Relaxed structures: SrCrO2

In SrCrO2, every Sr atom was replaced by Ca, Ba or Pb. Each began in the structure of SrCrO2, and the atoms and the lattice relaxed within its symmetry.

CaCrO2 (P4/mmm), spin-polarized, relaxed in PBE (VASP):
{"group": "P4/mmm", "cell": {"a": 3.91, "c": 3.187}, "sites": [["Ca", "1d", 0.5, 0.5, 0.5], ["Cr", "1a", 0, 0, 0], ["O", "2f", 0, 0.5, 0]]}

BaCrO2 (P4/mmm), spin-polarized, relaxed in PBE (VASP):
{"group": "P4/mmm", "cell": {"a": 4.002, "c": 3.933}, "sites": [["Ba", "1d", 0.5, 0.5, 0.5], ["Cr", "1a", 0, 0, 0], ["O", "2f", 0, 0.5, 0]]}

BaCrO2 (P4/mmm), held on the lattice of SrCrO2, spin-polarized, relaxed in PBE (VASP):
{"group": "P4/mmm", "cell": {"a": 3.978, "c": 3.475}, "sites": [["Ba", "1d", 0.5, 0.5, 0.5], ["Cr", "1a", 0, 0, 0], ["O", "2f", 0, 0.5, 0]]}
